Relaxed structures: DyNi2Ge2

Films of DyNi2Ge2 with (100) faces were cut to different thicknesses. Each has the bulk's composition, and bare surfaces. The in-plane lattice was held at the bulk's, and all atoms relaxed.

DyNi2Ge2 (I4/mmm), spin-polarized, relaxed in PBEsol:
{"group": "I4/mmm", "cell": {"a": 4.026, "c": 9.665}, "sites": [["Dy", "2a", 0, 0, 0], ["Ge", "4e", 0, 0, 0.3708], ["Ni", "4d", 0, 0.5, 0.25]]}

DyNi2Ge2 (I4/mmm), spin-polarized, relaxed in r2SCAN:
{"group": "I4/mmm", "cell": {"a": 4.061, "c": 9.737}, "sites": [["Dy", "2a", 0, 0, 0], ["Ge", "4e", 0, 0, 0.3695], ["Ni", "4d", 0, 0.5, 0.25]]}

The (100) surface of DyNi2Ge2 (I4/mmm), 4.0 Å film, spin-polarized, relaxed in PBEsol:
10
Lattice="9.6652 0 0 0 4.0261 0 0 0 15.0131" pbc="T T F"
Ge 1.372 2.013 6.184
Ge 8.294 2.013 6.184
Ni 2.325 0 6.777
Ni 7.34 0 6.777
Dy 4.833 2.013 6.924
Dy 0 0 8.089
Ni 2.508 2.013 8.236
Ni 7.157 2.013 8.236
Ge 3.461 0 8.829
Ge 6.204 0 8.829

The (100) surface of DyNi2Ge2 (I4/mmm), 4.0 Å film, spin-polarized, relaxed in r2SCAN:
10
Lattice="9.7367 0 0 0 4.0615 0 0 0 15.0131" pbc="T T F"
Ge 1.407 2.031 6.195
Ge 8.33 2.031 6.195
Ni 2.324 0 6.781
Ni 7.413 0 6.781
Dy 4.868 2.031 6.874
Dy 0 0 8.139
Ni 2.544 2.031 8.232
Ni 7.192 2.031 8.232
Ge 3.461 0 8.818
Ge 6.275 0 8.818

The (100) surface of DyNi2Ge2 (I4/mmm), 8.1 Å film, spin-polarized, relaxed in PBEsol:
20
Lattice="9.6652 0 0 0 4.0261 0 0 0 19.0392" pbc="T T F"
Ge 1.363 2.013 6.237
Ge 8.302 2.013 6.237
Ni 2.368 0 6.71
Ni 7.297 0 6.71
Dy 4.833 2.013 6.665
Dy 0 0 8.321
Ni 2.402 2.013 8.36
Ni 7.264 2.013 8.36
Ge 3.575 0 8.657
Ge 6.09 0 8.657
Ge 1.257 2.013 10.382
Ge 8.408 2.013 10.382
Ni 2.431 0 10.679
Ni 7.234 0 10.679
Dy 4.833 2.013 10.718
Ni 2.464 2.013 12.329
Ni 7.201 2.013 12.329
Dy 0 0 12.374
Ge 3.47 0 12.802
Ge 6.196 0 12.802

The (100) surface of DyNi2Ge2 (I4/mmm), 8.1 Å film, spin-polarized, relaxed in r2SCAN:
20
Lattice="9.7367 0 0 0 4.0615 0 0 0 19.0392" pbc="T T F"
Ge 1.417 2.031 6.243
Ge 8.319 2.031 6.243
Dy 4.868 2.031 6.613
Ni 2.388 0 6.703
Ni 7.349 0 6.703
Dy 0 0 8.3
Ni 2.429 2.031 8.384
Ni 7.308 2.031 8.384
Ge 3.611 0 8.635
Ge 6.126 0 8.635
Ge 1.258 2.031 10.404
Ge 8.479 2.031 10.404
Ni 2.44 0 10.655
Ni 7.297 0 10.655
Dy 4.868 2.031 10.739
Ni 2.48 2.031 12.337
Ni 7.256 2.031 12.337
Dy 0 0 12.426
Ge 3.451 0 12.796
Ge 6.286 0 12.796
